Computed properties of Li2MgSnSe4 (P2/m)

Li2MgSnSe4 was built from Li2MgZrSe4 (P2/m) by replacing Zr by Sn.

Method
We optimised the atoms and lattice with plane-wave r2SCAN in our DFT code, keeping the symmetry. For comparison we relaxed it with the hybrid HSE06 (VASP) and PBEsol (our DFT code).

Computing times, on virtual CPUs of a shared Intel Xeon server
Method | k-points | One run
r2SCAN (our DFT code) | 4×7×4 | 1.7 min on 1 CPU
PBEsol (our DFT code) | 4×7×4 | 73 s on 1 CPU
r2SCAN+rVV10 (VASP) | 4×7×4 | not given
SCAN0 (VASP) | 2×4×2 | not given
HSE06 (VASP) | 3×4×3 | not given
One run is the wall time to compute the 8-atom cell from scratch, at fixed geometry with those k-points, plus any analysis of its bands, orbitals and charges, which differs between methods. Semilocal runs correct the energies, forces and stresses of HSE06 (VASP) for a coarse k-mesh, and a single run's time leaves them out.

The HSE06 k-mesh is coarse, which can put its gap about 0.05 eV off.

Properties
Band gap (eV): r2SCAN gives 0.17, HSE06 gives 0.62, PBEsol gives 0.00
Formation energy (eV/atom): r2SCAN gives −1.051, HSE06 gives −1.007, PBEsol gives −0.916
Volume per atom (Å³): r2SCAN gives 21.01, HSE06 gives 20.79, PBEsol gives 20.44
Bulk modulus (GPa): PBEsol gives 44
Harmonic-mean electron mass (m_e): HSE06 gives 0.422
Harmonic-mean hole mass (m_e): HSE06 gives 0.58

SCAN0 typically makes a semiconductor's gap 0.7 eV too wide. The hybrid SCAN0 in the program VASP disagrees on the band gap, giving 1.45 eV.

Experiment
A sample of this composition has been made, with a cell that fits Pmn21 (Gao et al., 2021).

Stability
At 0 K, r2SCAN finds no imaginary vibration at the zone centre.

Structure
The crystal is monoclinic (P2/m). Its primitive cell in JSON:
{"lattice_angstrom": [[6.7013, 0.0, -0.0096], [0.0, 3.8878, 0.0], [-2.2094, 0.0, 6.4542]], "species": ["Li", "Li", "Mg", "Se", "Se", "Se", "Se", "Sn"], "fractional": [[0.0, 0.0, 0.0], [0.5, 0.5, 0.0], [0.0, 0.5, 0.5], [0.2554, 0.0, 0.7345], [0.7446, 0.0, 0.2655], [0.2494, 0.5, 0.253], [0.7506, 0.5, 0.747], [0.5, 0.0, 0.5]]}